Relaxed structures: HgTe

In HgTe, one Te atom in 16 was replaced by As, I or Bi. All runs used one cell of 32 atoms, in which the atoms and the lattice relaxed.

HgTe (F-43m), relaxed in r2SCAN+D3(BJ)-ATM (our DFT code):
{"group": "F-43m", "cell": {"a": 6.541}, "sites": [["Hg", "4a", 0, 0, 0], ["Te", "4d", 0.25, 0.25, 0.75]]}

HgTe (F-43m), relaxed in LDA (CP2K):
{"group": "F-43m", "cell": {"a": 6.475}, "sites": [["Hg", "4a", 0, 0, 0], ["Te", "4d", 0.25, 0.25, 0.75]]}

As substituting for Te in HgTe (F-43m), 1 in 16, relaxed in r2SCAN (our DFT code):
{"group": "I-43m", "cell": {"a": 13.07}, "sites": [["As", "2a", 0, 0, 0], ["Hg", "8c", 0.1138, 0.1138, 0.1138], ["Hg", "24g", 0.1255, 0.1255, 0.6267], ["Te", "6b", 0, 0, 0.5], ["Te", "24g", 0.0023, 0.2484, 0.2484]]}

As substituting for Te in HgTe (F-43m), 1 in 16, relaxed in PBEsol (our DFT code):
{"group": "I-43m", "cell": {"a": 12.944}, "sites": [["As", "2a", 0, 0, 0], ["Hg", "8c", 0.1144, 0.1144, 0.1144], ["Hg", "24g", 0.1256, 0.1256, 0.6264], ["Te", "6b", 0, 0, 0.5], ["Te", "24g", 0.0022, 0.2483, 0.2483]]}

As substituting for Te in HgTe (F-43m), 1 in 16, relaxed in SOGGA (VASP):
{"group": "I-43m", "cell": {"a": 12.895}, "sites": [["As", "2a", 0, 0, 0], ["Hg", "8c", 0.1146, 0.1146, 0.1146], ["Hg", "24g", 0.1255, 0.1255, 0.6264], ["Te", "6b", 0, 0, 0.5], ["Te", "24g", 0.0023, 0.2483, 0.2483]]}

As substituting for Te in HgTe (F-43m), 1 in 16, relaxed in r2SCAN+D3(BJ)-ATM (our DFT code):
{"group": "I-43m", "cell": {"a": 13.007}, "sites": [["As", "2a", 0, 0, 0], ["Hg", "8c", 0.1138, 0.1138, 0.1138], ["Hg", "24g", 0.1255, 0.1255, 0.6268], ["Te", "6b", 0, 0, 0.5], ["Te", "24g", 0.0025, 0.2484, 0.2484]]}

As substituting for Te in HgTe (F-43m), 1 in 16, relaxed in LDA (CP2K):
{"group": "I-43m", "cell": {"a": 12.875}, "sites": [["As", "2a", 0, 0, 0], ["Hg", "8c", 0.1143, 0.1143, 0.1143], ["Hg", "24g", 0.1256, 0.1256, 0.6265], ["Te", "6b", 0, 0, 0.5], ["Te", "24g", 0.0024, 0.2483, 0.2483]]}

I substituting for Te in HgTe (F-43m), 1 in 16, relaxed in r2SCAN (our DFT code):
{"group": "I-43m", "cell": {"a": 13.24}, "sites": [["Hg", "8c", 0.1394, 0.1394, 0.1394], ["Hg", "24g", 0.1223, 0.3752, 0.3752], ["I", "2a", 0, 0, 0], ["Te", "6b", 0, 0, 0.5], ["Te", "24g", 0.0028, 0.2508, 0.7492]]}

I substituting for Te in HgTe (F-43m), 1 in 16, relaxed in PBEsol (our DFT code):
{"group": "I-43m", "cell": {"a": 13.097}, "sites": [["Hg", "8c", 0.1372, 0.1372, 0.1372], ["Hg", "24g", 0.1227, 0.3751, 0.3751], ["I", "2a", 0, 0, 0], ["Te", "6b", 0, 0, 0.5], ["Te", "24g", 0.0028, 0.2508, 0.7492]]}

I substituting for Te in HgTe (F-43m), 1 in 16, relaxed in SOGGA (VASP):
{"group": "I-43m", "cell": {"a": 13.043}, "sites": [["Hg", "8c", 0.137, 0.137, 0.137], ["Hg", "24g", 0.1223, 0.3749, 0.3749], ["I", "2a", 0, 0, 0], ["Te", "6b", 0, 0, 0.5], ["Te", "24g", 0.0032, 0.2507, 0.7493]]}

I substituting for Te in HgTe (F-43m), 1 in 16, relaxed in r2SCAN+D3(BJ)-ATM (our DFT code):
{"group": "I-43m", "cell": {"a": 13.173}, "sites": [["Hg", "8c", 0.1389, 0.1389, 0.1389], ["Hg", "24g", 0.122, 0.375, 0.375], ["I", "2a", 0, 0, 0], ["Te", "6b", 0, 0, 0.5], ["Te", "24g", 0.0032, 0.2506, 0.7494]]}

I substituting for Te in HgTe (F-43m), 1 in 16, relaxed in LDA (CP2K):
{"group": "I-43m", "cell": {"a": 13.024}, "sites": [["Hg", "8c", 0.1363, 0.1363, 0.1363], ["Hg", "24g", 0.1222, 0.3748, 0.3748], ["I", "2a", 0, 0, 0], ["Te", "6b", 0, 0, 0.5], ["Te", "24g", 0.0032, 0.2506, 0.7494]]}

Bi substituting for Te in HgTe (F-43m), 1 in 16, relaxed in r2SCAN (our DFT code):
{"group": "I-43m", "cell": {"a": 13.158}, "sites": [["Bi", "2a", 0, 0, 0], ["Hg", "8c", 0.1234, 0.1234, 0.1234], ["Hg", "24g", 0.1243, 0.1243, 0.6265], ["Te", "6b", 0, 0, 0.5], ["Te", "24g", 0.0008, 0.251, 0.251]]}

Bi substituting for Te in HgTe (F-43m), 1 in 16, relaxed in PBEsol (our DFT code):
{"group": "I-43m", "cell": {"a": 13.026}, "sites": [["Bi", "2a", 0, 0, 0], ["Hg", "8c", 0.1241, 0.1241, 0.1241], ["Hg", "24g", 0.1244, 0.1244, 0.6262], ["Te", "6b", 0, 0, 0.5], ["Te", "24g", 0.0008, 0.2509, 0.2509]]}

Bi substituting for Te in HgTe (F-43m), 1 in 16, relaxed in SOGGA (VASP):
{"group": "I-43m", "cell": {"a": 12.978}, "sites": [["Bi", "2a", 0, 0, 0], ["Hg", "8c", 0.1242, 0.1242, 0.1242], ["Hg", "24g", 0.1244, 0.1244, 0.6262], ["Te", "6b", 0, 0, 0.5], ["Te", "24g", 0.0008, 0.2509, 0.2509]]}

Bi substituting for Te in HgTe (F-43m), 1 in 16, relaxed in r2SCAN+D3(BJ)-ATM (our DFT code):
{"group": "I-43m", "cell": {"a": 13.092}, "sites": [["Bi", "2a", 0, 0, 0], ["Hg", "8c", 0.1235, 0.1235, 0.1235], ["Hg", "24g", 0.1242, 0.1242, 0.6266], ["Te", "6b", 0, 0, 0.5], ["Te", "24g", 0.001, 0.251, 0.251]]}

Bi substituting for Te in HgTe (F-43m), 1 in 16, relaxed in LDA (CP2K):
{"group": "I-43m", "cell": {"a": 12.955}, "sites": [["Bi", "2a", 0, 0, 0], ["Hg", "8c", 0.1237, 0.1237, 0.1237], ["Hg", "24g", 0.1245, 0.1245, 0.6262], ["Te", "6b", 0, 0, 0.5], ["Te", "24g", 0.0009, 0.2507, 0.2507]]}
